Orthorhombic MnFeP from first principles

The starting structure is Materials Project mp-1101988.

Method
VASP relaxed the atoms and the lattice in PBE, with PBE PAW potentials (P, Mn_pv, Fe_pv), a 520 eV cutoff, Gaussian smearing of 0.1 eV and 5×8×4 k-points along the computed cell's own vectors. The spins are collinear and spin–orbit coupling is left out, so no moment has an orbital part. An atom's moment is the part within a sphere round it, so the atoms' moments needn't add up to the cell's. In a test, such moments on V to Ni lay typically 0.2 to 0.4 μB from measured ordered moments. In a test, a search of spin orders like the one below ended with antiparallel spins for three in four known antiferromagnets, and with parallel ones for seven in eight ferromagnets.

Computing times, on virtual CPUs of a shared server
Method | k-points | Work | Runs | Total CPU time
PBE (VASP) | 5×8×4 | 1 cell of 12 atoms, relaxed | 6 | 4 h
A total includes any relaxation, mostly from another method's geometry, and further runs for band edges, spin states, other properties or references, whose cells and meshes can differ.

The PBE formation energy is against the pure elements, each relaxed by the same method, and has no fitted corrections. In a test on known compounds, such values lay typically 0.05 eV per atom from measured enthalpies, and over 0.18 in one case of ten. It doesn't show whether the crystal is stable against other compounds.

Structure
The crystal is orthorhombic (Pnma). Its 12-atom cell in fractional coordinates:
a, b, c = 5.785, 3.513, 6.627 Å; α, β, γ = 90°, 90°, 90°
P 0.769 0.25 0.6245
P 0.269 0.25 0.8755
P 0.231 0.75 0.3755
P 0.731 0.75 0.1245
Mn 0.0302 0.25 0.1725
Mn 0.5302 0.25 0.3275
Mn 0.9698 0.75 0.8275
Mn 0.4698 0.75 0.6725
Fe 0.1475 0.25 0.5627
Fe 0.6475 0.25 0.9373
Fe 0.8525 0.75 0.4373
Fe 0.3525 0.75 0.0627

Spin moments in μB, in the same order of atoms:
PBE: −0.05 −0.05 −0.05 −0.05 2.52 2.52 2.52 2.52 −0.04 −0.04 −0.04 −0.04

Results
Property | Method and value
Net spin moment of the 12-atom cell | PBE gives 9.66 μB
Formation energy | PBE gives −0.564 eV/atom
Volume | PBE gives 11.22 Å³ per atom

In PBE the state given has parallel spins, and no gap or one of under 0.1 eV. Its spins started with sizes of 4 μB on Mn and 3 μB on Fe. The crystal was first relaxed from a start with parallel spins, and two other patterns of signs were then tried at that geometry. The first state is the one given. The nearest other had antiparallel spins that cancel, and lay 12 meV per atom of Mn above it. An order that wasn't tried may lie lower. The relaxation kept the symmetry of the atoms and their starting spins. Any distortions of under 0.02 Å were then averaged out.

Experiment
The measured ordered moment of Mn is 2.6 μB (quoted by Gercsi et al., 2010; it includes the orbital moment). The measured ordered moment of Fe is 0.5 μB (quoted by Gercsi et al., 2010; it includes the orbital moment).